Relaxed structures: Fe2Ga2S5

In a sheet of Fe2Ga2S5, one Fe atom in 8 was replaced by Al, Cr or In. All runs used one cell of 36 atoms, in which the atoms and the in-plane lattice relaxed.

A sheet of Fe2Ga2S5, relaxed in r2SCAN:
36
Lattice="7.0382 0 0 -3.5191 6.0953 0 0 0 24.7368" pbc="T T F"
S 0 2.032 6.745
S 3.519 2.032 6.745
S -1.76 5.079 6.745
S 1.76 5.079 6.745
Ga 1.76 1.016 7.819
Ga 5.279 1.016 7.819
Ga 0 4.064 7.819
Ga 3.519 4.064 7.819
S 1.76 1.016 10.052
S 5.279 1.016 10.052
S 0 4.064 10.052
S 3.519 4.064 10.052
Fe 0 0 11.044
Fe 3.519 0 11.044
Fe -1.76 3.048 11.044
Fe 1.76 3.048 11.044
S 0 2.032 12.368
S 3.519 2.032 12.368
S -1.76 5.079 12.368
S 1.76 5.079 12.368
Fe 0 0 13.693
Fe 3.519 0 13.693
Fe -1.76 3.048 13.693
Fe 1.76 3.048 13.693
S 1.76 1.016 14.685
S 5.279 1.016 14.685
S 0 4.064 14.685
S 3.519 4.064 14.685
Ga 1.76 1.016 16.918
Ga 5.279 1.016 16.918
Ga 0 4.064 16.918
Ga 3.519 4.064 16.918
S 0 2.032 17.992
S 3.519 2.032 17.992
S -1.76 5.079 17.992
S 1.76 5.079 17.992

A sheet of Fe2Ga2S5, relaxed in PBEsol:
36
Lattice="6.9719 0 0 -3.4859 6.0378 0 0 0 24.7368" pbc="T T F"
S 0 2.013 6.828
S 3.486 2.013 6.828
S -1.743 5.032 6.828
S 1.743 5.032 6.828
Ga 1.743 1.006 7.93
Ga 5.229 1.006 7.93
Ga 0 4.025 7.93
Ga 3.486 4.025 7.93
S 1.743 1.006 10.182
S 5.229 1.006 10.182
S 0 4.025 10.182
S 3.486 4.025 10.182
Fe 0 0 11.127
Fe 3.486 0 11.127
Fe -1.743 3.019 11.127
Fe 1.743 3.019 11.127
S 0 2.013 12.368
S 3.486 2.013 12.368
S -1.743 5.032 12.368
S 1.743 5.032 12.368
Fe 0 0 13.609
Fe 3.486 0 13.609
Fe -1.743 3.019 13.609
Fe 1.743 3.019 13.609
S 1.743 1.006 14.554
S 5.229 1.006 14.554
S 0 4.025 14.554
S 3.486 4.025 14.554
Ga 1.743 1.006 16.807
Ga 5.229 1.006 16.807
Ga 0 4.025 16.807
Ga 3.486 4.025 16.807
S 0 2.013 17.909
S 3.486 2.013 17.909
S -1.743 5.032 17.909
S 1.743 5.032 17.909

A sheet of Fe2Ga2S5, relaxed in HSE06:
36
Lattice="7.0842 0 0 -3.5421 6.1351 0 0 0 24.7368" pbc="T T F"
S 0 2.045 6.722
S 3.542 2.045 6.722
S -1.771 5.113 6.722
S 1.771 5.113 6.722
Ga 1.771 1.023 7.787
Ga 5.313 1.023 7.787
Ga 0 4.09 7.787
Ga 3.542 4.09 7.787
S 1.771 1.023 10.002
S 5.313 1.023 10.002
S 0 4.09 10.002
S 3.542 4.09 10.002
Fe 0 0 11.039
Fe 3.542 0 11.039
Fe -1.771 3.068 11.039
Fe 1.771 3.068 11.039
S 0 2.045 12.368
S 3.542 2.045 12.368
S -1.771 5.113 12.368
S 1.771 5.113 12.368
Fe 0 0 13.698
Fe 3.542 0 13.698
Fe -1.771 3.068 13.698
Fe 1.771 3.068 13.698
S 1.771 1.023 14.735
S 5.313 1.023 14.735
S 0 4.09 14.735
S 3.542 4.09 14.735
Ga 1.771 1.023 16.949
Ga 5.313 1.023 16.949
Ga 0 4.09 16.949
Ga 3.542 4.09 16.949
S 0 2.045 18.015
S 3.542 2.045 18.015
S -1.771 5.113 18.015
S 1.771 5.113 18.015

Al substituting for Fe in a sheet of Fe2Ga2S5, 1 in 8, spin-polarized, not the ground state, relaxed in r2SCAN:
36
Lattice="7.2827 0 0 -3.6413 6.307 0 0 0 24.7368" pbc="T T F"
S 0 2.105 6.458
S 3.641 2.102 6.514
S -1.818 5.254 6.458
S 1.818 5.254 6.458
Ga 1.803 1.041 7.485
Ga 5.48 1.041 7.485
Ga 0 4.205 7.505
Ga 3.641 4.225 7.485
S 1.815 1.048 9.69
S 5.467 1.048 9.69
S 0 4.205 9.702
S 3.641 4.211 9.69
Al 0 0 10.828
Fe -1.76 3.188 11.118
Fe 1.76 3.188 11.118
Fe 0 6.237 11.118
S 0 1.98 12.304
S 3.641 2.102 12.296
S -1.927 5.317 12.304
S 1.927 5.317 12.304
Fe 3.641 0.058 13.749
Fe 1.871 3.125 13.749
Fe 5.412 3.125 13.749
Fe 0 0 13.938
S 0 4.205 14.941
S 1.847 1.066 15.067
S 5.436 1.066 15.067
S 3.641 4.175 15.067
Ga 0 4.205 17.145
Ga 1.829 1.056 17.263
Ga 5.454 1.056 17.263
Ga 3.641 4.195 17.263
S 0 2.13 18.231
S -1.797 5.242 18.231
S 1.797 5.242 18.231
S 3.641 2.102 18.296

Al substituting for Fe in a sheet of Fe2Ga2S5, 1 in 8, spin-polarized, not the ground state, relaxed in PBEsol:
36
Lattice="7.0726 0 0 -3.5363 6.1251 0 0 0 24.7368" pbc="T T F"
S 3.536 2.042 6.66
S 0 2.059 6.751
S -1.753 5.096 6.751
S 1.753 5.096 6.751
Ga 1.786 1.031 7.778
Ga 5.287 1.031 7.778
Ga 3.536 4.063 7.778
Ga 0 4.083 7.885
S 1.851 1.069 10.027
S 5.222 1.069 10.027
S 3.536 3.988 10.027
S 0 4.083 10.122
Al 0 0 11.053
Fe 3.536 0.018 11.102
Fe 1.784 3.054 11.102
Fe 5.289 3.054 11.102
S 3.536 2.042 12.182
S 0 2.084 12.306
S -1.732 5.083 12.306
S 1.732 5.083 12.306
Fe 0 0 13.611
Fe 3.536 0.23 13.662
Fe 1.968 2.947 13.662
Fe 5.105 2.947 13.662
S 1.651 0.953 14.72
S 5.422 0.953 14.72
S 3.536 4.219 14.72
S 0 4.083 14.752
Ga 1.715 0.99 16.959
Ga 5.358 0.99 16.959
Ga 0 4.083 16.954
Ga 3.536 4.145 16.959
S 3.536 2.042 17.889
S 0 2.054 18.079
S -1.757 5.098 18.079
S 1.757 5.098 18.079

Cr substituting for Fe in a sheet of Fe2Ga2S5, 1 in 8, spin-polarized, not the ground state, relaxed in PBEsol:
36
Lattice="6.996 0 0 -3.498 6.0587 0 0 0 24.7368" pbc="T T F"
S 0 2.029 6.814
S 3.498 2.02 6.761
S -1.741 5.044 6.814
S 1.741 5.044 6.814
Ga 1.759 1.016 7.882
Ga 5.237 1.016 7.882
Ga 0 4.039 7.944
Ga 3.498 4.027 7.882
S 1.796 1.037 10.132
S 5.2 1.037 10.132
S 3.498 3.985 10.132
S 0 4.039 10.19
Fe 3.498 0.017 11.133
Fe 1.764 3.021 11.133
Fe 5.232 3.021 11.133
Cr 0 0 11.173
S 3.498 2.02 12.383
S 0 2.052 12.397
S -1.721 5.032 12.397
S 1.721 5.032 12.397
Fe 0 0 13.605
Fe -1.745 3.032 13.625
Fe 1.745 3.032 13.625
Fe 0 6.054 13.625
S 1.749 1.01 14.566
S 5.247 1.01 14.566
S 0 4.039 14.588
S 3.498 4.039 14.566
Ga 1.744 1.007 16.818
Ga 5.252 1.007 16.818
Ga 0 4.039 16.839
Ga 3.498 4.045 16.818
S 0 2.015 17.926
S 3.498 2.02 17.901
S -1.753 5.051 17.926
S 1.753 5.051 17.926

In substituting for Fe in a sheet of Fe2Ga2S5, 1 in 8, spin-polarized, not the ground state, relaxed in r2SCAN:
36
Lattice="7.3258 0 0 -3.6629 6.3443 0 0 0 24.7368" pbc="T T F"
S 3.663 2.115 6.394
S 0 2.129 6.453
S -1.819 5.28 6.453
S 1.819 5.28 6.453
Ga 1.838 1.061 7.421
Ga 5.488 1.061 7.421
Ga 3.663 4.222 7.421
Ga 0 4.23 7.522
S 1.959 1.131 9.619
S 5.366 1.131 9.619
S 3.663 4.082 9.619
S 0 4.23 9.721
In 0 0 10.744
Fe -1.754 3.217 11.141
Fe 1.754 3.217 11.141
Fe 0 6.255 11.141
S 3.663 2.115 12.272
S 0 2.099 12.404
S -1.845 5.295 12.404
S 1.845 5.295 12.404
Fe 3.663 0.144 13.767
Fe 1.956 3.1 13.767
Fe 5.37 3.1 13.767
Fe 0 0 13.896
S 0 4.23 14.962
S 1.839 1.062 15.089
S 5.487 1.062 15.089
S 3.663 4.221 15.089
Ga 0 4.23 17.155
Ga 1.832 1.058 17.291
Ga 5.494 1.058 17.291
Ga 3.663 4.229 17.291
S 0 2.142 18.25
S -1.808 5.273 18.25
S 1.808 5.273 18.25
S 3.663 2.115 18.294

In substituting for Fe in a sheet of Fe2Ga2S5, 1 in 8, spin-polarized, not the ground state, relaxed in PBEsol:
36
Lattice="7.1309 0 0 -3.5654 6.1755 0 0 0 24.7368" pbc="T T F"
S 0 2.059 6.635
S 3.565 2.059 6.583
S -1.782 5.146 6.635
S 1.782 5.146 6.635
Ga 1.794 1.036 7.678
Ga 5.337 1.036 7.678
Ga 0 4.117 7.717
Ga 3.565 4.104 7.678
S 1.946 1.124 9.907
S 5.185 1.124 9.907
S 3.565 3.928 9.907
S 0 4.117 9.922
In 0 0 10.962
Fe -1.712 3.128 11.22
Fe 1.712 3.128 11.22
Fe 0 6.094 11.22
S 0 2.136 12.64
S 3.565 2.059 12.598
S -1.716 5.108 12.64
S 1.716 5.108 12.64
Fe 0 0 13.642
Fe 3.565 0 13.738
Fe -1.783 3.088 13.738
Fe 1.783 3.088 13.738
S 1.775 1.025 14.665
S 5.356 1.025 14.665
S 0 4.117 14.736
S 3.565 4.126 14.665
Ga 1.773 1.023 16.912
Ga 5.358 1.023 16.912
Ga 3.565 4.129 16.912
Ga 0 4.117 16.973
S 3.565 2.059 17.946
S 0 2.047 18
S -1.792 5.152 18
S 1.792 5.152 18
